Relaxed structures: CuSnO2

Films of CuSnO2 with (100) faces were cut to different thicknesses. Each has the bulk's composition, and bare surfaces. The in-plane lattice was held at the bulk's, and all atoms relaxed.

CuSnO2 (I4mm), spin-polarized, relaxed in PBEsol (VASP):
{"group": "I4mm", "cell": {"a": 3.811, "c": 8.461}, "sites": [["Cu", "2a", 0, 0, 0.4166], ["O", "4b", 0, 0.5, 0.4866], ["Sn", "2a", 0, 0, 0.1101]]}

The (100) surface of CuSnO2 (I4mm), 3.8 Å film, spin-polarized, relaxed in PBEsol (VASP):
8
Lattice="3.8111 0 0 0 8.4605 0 0 0 14.9219" pbc="T T F"
O 2.858 1.513 5.833
Sn 0.953 0.934 6.512
Cu 2.858 3.107 6.979
O 0.953 2.906 7.11
O 2.858 7.137 7.812
Cu 0.953 7.338 7.942
Sn 2.858 5.164 8.41
O 0.953 5.743 9.089

The (100) surface of CuSnO2 (I4mm), 5.8 Å film, spin-polarized, relaxed in PBEsol (VASP):
12
Lattice="3.8111 0 0 0 8.4605 0 0 0 16.8438" pbc="T T F"
Sn 0.953 1.237 6.435
O 2.858 2.291 6.555
Cu 0.953 7.069 6.644
O 2.858 6.684 6.69
O 0.953 1.794 8.422
Cu 2.858 2.738 8.422
Sn 2.858 5.417 8.422
O 0.953 6.249 8.422
O 2.858 6.684 10.154
Cu 0.953 7.069 10.2
O 2.858 2.291 10.289
Sn 0.953 1.237 10.409

The (100) surface of CuSnO2 (I4mm), 7.7 Å film, spin-polarized, relaxed in PBEsol (VASP):
16
Lattice="3.8111 0 0 0 8.4605 0 0 0 18.7657" pbc="T T F"
O 2.858 2.158 6.318
Sn 0.953 1.208 6.364
O 2.858 6.94 7.038
Cu 0.953 7.235 7.013
Cu 2.858 2.712 8.246
O 0.953 2.014 8.288
Sn 2.858 5.336 8.468
O 0.953 6.239 8.675
O 2.858 2.009 10.09
Sn 0.953 1.106 10.298
O 2.858 6.244 10.477
Cu 0.953 6.942 10.52
O 0.953 2.709 11.727
Cu 2.858 3.004 11.753
Sn 2.858 5.438 12.402
O 0.953 6.389 12.448
